Crystal record: Mg2GeSiO6 (Cc)

The starting structure is that of MgGeO3 (C2/c), with half of the Ge replaced by Si in one ordered arrangement.

How was it computed?
Structure relaxed by PBEsol in the program VASP. Also run on that structure: the hybrid HSE06@PBE (GPAW). Relaxed separately: the machine-learned potential SevenNet-0.

Computing times, on virtual CPUs of a shared server
Method | k-points | One run
PBEsol (VASP) | 4×4×5 | not given
r2SCAN (VASP) | 4×4×5 | not given
HSE06@PBE (GPAW) | 2×2×3 | 5.2 min on 4 CPUs
SevenNet-0 | n/a | under 1 s on 1 CPU
One run is the wall time to compute the 20-atom cell from scratch, at fixed geometry with those k-points, plus any analysis of its bands, orbitals and charges, which differs between methods.

Where are the atoms?
data_Mg2GeSiO6
_symmetry_space_group_name_H-M 'Cc'
_symmetry_Int_Tables_number 9
_cell_length_a 9.514
_cell_length_b 8.908
_cell_length_c 5.087
_cell_angle_alpha 90
_cell_angle_beta 101.92
_cell_angle_gamma 90
loop_
_atom_site_label
_atom_site_fract_x
_atom_site_fract_y
_atom_site_fract_z
O1 0.1373 0.4293 0.1019
O2 0.3524 0.057 0.9225
O3 0.1192 0.7461 0.1143
O4 0.3809 0.2339 0.3627
O5 0.387 0.5899 0.3627
O6 0.123 0.0921 0.1355
Mg1 0.0021 0.0938 0.7504
Mg2 0 0.2699 0.2421
Si1 0.2985 0.09 0.2147
Ge1 0.1997 0.5964 0.2932

What does the calculation predict?
Property | Method and value
Band gap (eV) | PBEsol gives 3.29, HSE06@PBE gives 5.26
Formation energy (eV/atom) | PBEsol gives −2.577, SevenNet-0 gives −2.503
Volume per atom (Å³) | PBEsol gives 10.55, SevenNet-0 gives 10.94
Bulk modulus (GPa) | SevenNet-0 gives 91

In PBEsol the gap is indirect; the valence edge is mainly O p. The force field rigid-ion Morse has no result, as it relaxes the crystal to another structure.

What is known of its stability?
At 0 K, SevenNet-0 finds no imaginary vibration in a supercell of 40 atoms.